Relaxed structures: CaNiSb2

One point defect at a time was put into CaNiSb2: Ca vacancy; Sb-on-Ni antisite; Sb vacancy (4-fold site). The perfect cell has 32 atoms. Its lattice was held, and the atoms relaxed.

CaNiSb2 (P4/nmm), relaxed in r2SCAN:
{"group": "P4/nmm", "origin": 2, "cell": {"a": 4.341, "c": 9.938}, "sites": [["Ca", "2c", 0.25, 0.25, 0.2448], ["Ni", "2a", 0.25, 0.75, 0], ["Sb", "2b", 0.25, 0.75, 0.5], ["Sb", "2c", 0.25, 0.25, 0.8717]]}

CaNiSb2 (P4/nmm), relaxed in r2SCAN+rVV10:
{"group": "P4/nmm", "origin": 2, "cell": {"a": 4.323, "c": 9.839}, "sites": [["Ca", "2c", 0.25, 0.25, 0.2443], ["Ni", "2a", 0.25, 0.75, 0], ["Sb", "2b", 0.25, 0.75, 0.5], ["Sb", "2c", 0.25, 0.25, 0.8696]]}

A neutral Ca vacancy in CaNiSb2 (P4/nmm), 32-atom cell, relaxed in r2SCAN:
{"group": "I4mm", "cell": {"a": 8.683, "c": 19.876}, "sites": [["Ca", "2a", 0, 0, 0.6224], ["Ca", "4b", 0, 0.5, 0.1241], ["Ca", "8c", 0.248, 0.248, 0.3771], ["Ni", "8d", 0, 0.259, 0.9987], ["Ni", "8d", 0, 0.2598, 0.5017], ["Sb", "2a", 0, 0, 0.4449], ["Sb", "2a", 0, 0, 0.9417], ["Sb", "4b", 0, 0.5, 0.4304], ["Sb", "8c", 0.2458, 0.2458, 0.0641], ["Sb", "8d", 0, 0.2465, 0.2478], ["Sb", "8d", 0, 0.2499, 0.7507]]}

A neutral Ca vacancy in CaNiSb2 (P4/nmm), 32-atom cell, relaxed in PBEsol:
{"group": "I4mm", "cell": {"a": 8.619, "c": 19.279}, "sites": [["Ca", "2a", 0, 0, 0.6207], ["Ca", "4b", 0, 0.5, 0.122], ["Ca", "8c", 0.2473, 0.2473, 0.3788], ["Ni", "8d", 0, 0.2589, 0.9986], ["Ni", "8d", 0, 0.2603, 0.5022], ["Sb", "2a", 0, 0, 0.4424], ["Sb", "2a", 0, 0, 0.9384], ["Sb", "4b", 0, 0.5, 0.4268], ["Sb", "8c", 0.2443, 0.2443, 0.0682], ["Sb", "8d", 0, 0.2469, 0.2463], ["Sb", "8d", 0, 0.2502, 0.7509]]}

A neutral Ca vacancy in CaNiSb2 (P4/nmm), 32-atom cell, relaxed in r2SCAN+rVV10:
{"group": "I4mm", "cell": {"a": 8.647, "c": 19.678}, "sites": [["Ca", "2a", 0, 0, 0.6222], ["Ca", "4b", 0, 0.5, 0.1236], ["Ca", "8c", 0.2476, 0.2476, 0.3773], ["Ni", "8d", 0, 0.2572, 0.9988], ["Ni", "8d", 0, 0.2588, 0.502], ["Sb", "2a", 0, 0, 0.4435], ["Sb", "2a", 0, 0, 0.9393], ["Sb", "4b", 0, 0.5, 0.4303], ["Sb", "8c", 0.2452, 0.2452, 0.0655], ["Sb", "8d", 0, 0.2464, 0.2471], ["Sb", "8d", 0, 0.2499, 0.7508]]}

A neutral Sb-on-Ni antisite in CaNiSb2 (P4/nmm), 32-atom cell, relaxed in r2SCAN:
{"group": "I-4m2", "cell": {"a": 8.683, "c": 19.876}, "sites": [["Ca", "8i", 0, 0.2297, 0.8759], ["Ca", "8i", 0, 0.2569, 0.3757], ["Ni", "2a", 0, 0, 0], ["Ni", "4f", 0, 0.5, 0.5007], ["Ni", "8g", 0.2361, 0.2361, 0.5], ["Sb", "2b", 0, 0, 0.5], ["Sb", "2c", 0, 0.5, 0.25], ["Sb", "2d", 0, 0.5, 0.75], ["Sb", "4e", 0, 0, 0.2544], ["Sb", "8h", 0.2495, 0.2505, 0.25], ["Sb", "8i", 0, 0.2508, 0.0599], ["Sb", "8i", 0, 0.2807, 0.5803]]}

A neutral Sb-on-Ni antisite in CaNiSb2 (P4/nmm), 32-atom cell, relaxed in PBEsol:
{"group": "I-4m2", "cell": {"a": 8.619, "c": 19.279}, "sites": [["Ca", "8i", 0, 0.2289, 0.8775], ["Ca", "8i", 0, 0.2572, 0.3773], ["Ni", "2a", 0, 0, 0], ["Ni", "4f", 0, 0.5, 0.5024], ["Ni", "8g", 0.2356, 0.2356, 0.5], ["Sb", "2b", 0, 0, 0.5], ["Sb", "2c", 0, 0.5, 0.25], ["Sb", "2d", 0, 0.5, 0.75], ["Sb", "4e", 0, 0, 0.255], ["Sb", "8h", 0.249, 0.251, 0.25], ["Sb", "8i", 0, 0.2518, 0.062], ["Sb", "8i", 0, 0.2792, 0.5849]]}

A neutral Sb-on-Ni antisite in CaNiSb2 (P4/nmm), 32-atom cell, relaxed in r2SCAN+rVV10:
{"group": "I-4m2", "cell": {"a": 8.647, "c": 19.678}, "sites": [["Ca", "8i", 0, 0.2297, 0.8762], ["Ca", "8i", 0, 0.2569, 0.376], ["Ni", "2a", 0, 0, 0], ["Ni", "4f", 0, 0.5, 0.5013], ["Ni", "8g", 0.2359, 0.2359, 0.5], ["Sb", "2b", 0, 0, 0.5], ["Sb", "2c", 0, 0.5, 0.25], ["Sb", "2d", 0, 0.5, 0.75], ["Sb", "4e", 0, 0, 0.2545], ["Sb", "8h", 0.2493, 0.2507, 0.25], ["Sb", "8i", 0, 0.2511, 0.0606], ["Sb", "8i", 0, 0.28, 0.5816]]}

A neutral Sb vacancy (4-fold site) in CaNiSb2 (P4/nmm), 32-atom cell, relaxed in r2SCAN:
{"group": "I4mm", "cell": {"a": 8.683, "c": 19.876}, "sites": [["Ca", "2a", 0, 0, 0.1227], ["Ca", "2a", 0, 0, 0.6239], ["Ca", "4b", 0, 0.5, 0.1232], ["Ca", "8c", 0.2422, 0.2422, 0.3807], ["Ni", "8d", 0, 0.2043, 0.4932], ["Ni", "8d", 0, 0.2287, 0.0012], ["Sb", "2a", 0, 0, 0.9245], ["Sb", "4b", 0, 0.5, 0.4529], ["Sb", "8c", 0.2463, 0.2463, 0.5581], ["Sb", "8d", 0, 0.2499, 0.2513], ["Sb", "8d", 0, 0.2506, 0.7516]]}

A neutral Sb vacancy (4-fold site) in CaNiSb2 (P4/nmm), 32-atom cell, relaxed in PBEsol:
{"group": "I4mm", "cell": {"a": 8.619, "c": 19.279}, "sites": [["Ca", "2a", 0, 0, 0.121], ["Ca", "2a", 0, 0, 0.6236], ["Ca", "4b", 0, 0.5, 0.1212], ["Ca", "8c", 0.2399, 0.2399, 0.382], ["Ni", "8d", 0, 0.2078, 0.4954], ["Ni", "8d", 0, 0.227, 0.9993], ["Sb", "2a", 0, 0, 0.9182], ["Sb", "4b", 0, 0.5, 0.4499], ["Sb", "8c", 0.2484, 0.2484, 0.5616], ["Sb", "8d", 0, 0.2509, 0.2502], ["Sb", "8d", 0, 0.2517, 0.7522]]}

A neutral Sb vacancy (4-fold site) in CaNiSb2 (P4/nmm), 32-atom cell, relaxed in r2SCAN+rVV10:
{"group": "I4mm", "cell": {"a": 8.647, "c": 19.678}, "sites": [["Ca", "2a", 0, 0, 0.1224], ["Ca", "2a", 0, 0, 0.624], ["Ca", "4b", 0, 0.5, 0.1227], ["Ca", "8c", 0.2417, 0.2417, 0.3809], ["Ni", "8d", 0, 0.2048, 0.4934], ["Ni", "8d", 0, 0.2286, 0.0009], ["Sb", "2a", 0, 0, 0.9231], ["Sb", "4b", 0, 0.5, 0.4518], ["Sb", "8c", 0.2467, 0.2467, 0.5593], ["Sb", "8d", 0, 0.25, 0.2511], ["Sb", "8d", 0, 0.2507, 0.7518]]}
